Relaxed structures: IrAsTe

In IrAsTe, a fraction x of the As atoms was replaced by Sb. Every composition used one cell of 12 atoms with 4 of these sites, and the atoms and the lattice relaxed.

Ir4SbAs3Te4 (P1), relaxed in PBEsol (VASP):
12
Lattice="-0.0385 0.0378 6.2318 6.2407 0.0375 -0.0385 0.0375 6.2306 0.0378" pbc="T T T"
Ir 4.73 3.128 0.081
As 5.502 0.851 0.77
Te 2.331 2.379 0.782
As 5.494 3.961 2.309
Te 2.303 5.535 2.395
Ir 1.487 3.122 3.132
Ir 4.799 6.27 3.063
As 0.736 0.852 3.886
Te 3.96 2.437 3.856
Sb 0.706 3.997 5.431
Te 3.947 5.59 5.514
Ir 1.445 0.108 6.169

Ir4SbAs3Te4 (P1), relaxed in r2SCAN (VASP):
12
Lattice="-0.0325 0.0319 6.2703 6.2811 0.0319 -0.0325 0.0319 6.2691 0.0319" pbc="T T T"
Ir 4.763 3.145 0.082
As 5.531 0.845 0.77
Te 2.34 2.395 0.783
As 5.523 3.97 2.333
Te 2.307 5.571 2.41
Ir 4.827 6.306 3.08
Ir 1.494 3.141 3.153
As 0.75 0.845 3.903
Te 3.99 2.451 3.876
Sb 0.722 4.007 5.472
Te 3.98 5.618 5.551
Ir 1.459 0.098 6.209

Ir2SbAsTe2 (P21), relaxed in PBEsol (VASP):
{"group": "P2_1", "cell": {"a": 6.289, "b": 6.286, "c": 6.304, "beta": 91.32}, "sites": [["As", "2a", 0.125, 0.6295, 0.1233], ["Ir", "2a", 0, 0.9954, 0.2365], ["Ir", "2a", 0.4876, 0.5074, 0.2475], ["Sb", "2a", 0.3671, 0.1347, 0.1139], ["Te", "2a", 0.1202, 0.8826, 0.6342], ["Te", "2a", 0.3768, 0.382, 0.6264]]}

Ir2SbAsTe2 (P21), relaxed in r2SCAN (VASP):
{"group": "P2_1", "cell": {"a": 6.329, "b": 6.328, "c": 6.347, "beta": 91.11}, "sites": [["As", "2a", 0.1241, 0.6284, 0.1239], ["Ir", "2a", 0.0007, 0.9964, 0.2362], ["Ir", "2a", 0.4878, 0.507, 0.2466], ["Sb", "2a", 0.369, 0.1336, 0.1155], ["Te", "2a", 0.1195, 0.8838, 0.6352], ["Te", "2a", 0.3775, 0.3824, 0.6272]]}

Ir4Sb3AsTe4 (P1), relaxed in PBEsol (VASP):
12
Lattice="-0.0339 0.0322 6.348 6.356 -0.0322 -0.034 -0.0322 6.3455 0.0322" pbc="T T T"
Ir 4.749 3.175 0.006
Sb 5.607 0.837 0.794
Te 2.351 2.406 0.788
Sb 5.559 4.004 2.349
Te 2.297 5.618 2.44
Ir 4.823 0.026 3.162
Ir 1.53 3.134 3.206
As 0.755 0.84 3.978
Te 3.955 2.391 3.966
Sb 0.694 4.037 5.519
Te 3.919 5.598 5.574
Ir 1.53 0.062 6.267

Ir4Sb3AsTe4 (P1), relaxed in r2SCAN (VASP):
12
Lattice="-0.0284 0.0268 6.3909 6.4007 -0.0271 -0.0285 -0.0271 6.3878 0.0268" pbc="T T T"
Ir 4.793 3.199 0.011
Sb 5.64 0.839 0.795
Te 2.367 2.428 0.788
Sb 5.599 4.026 2.373
Te 2.314 5.661 2.458
Ir 4.863 0.028 3.181
Ir 1.54 3.16 3.23
As 0.769 0.837 3.997
Te 3.994 2.414 3.99
Sb 0.714 4.053 5.564
Te 3.963 5.637 5.613
Ir 1.541 0.057 6.31

IrSbTe (Pca21), relaxed in HSE06 (VASP):
{"group": "Pca2_1", "cell": {"a": 6.402, "b": 6.41, "c": 6.399}, "sites": [["Ir", "4a", 0.0018, 0.7518, 0.5029], ["Sb", "4a", 0.1286, 0.8796, 0.1322], ["Te", "4a", 0.123, 0.3726, 0.3807]]}
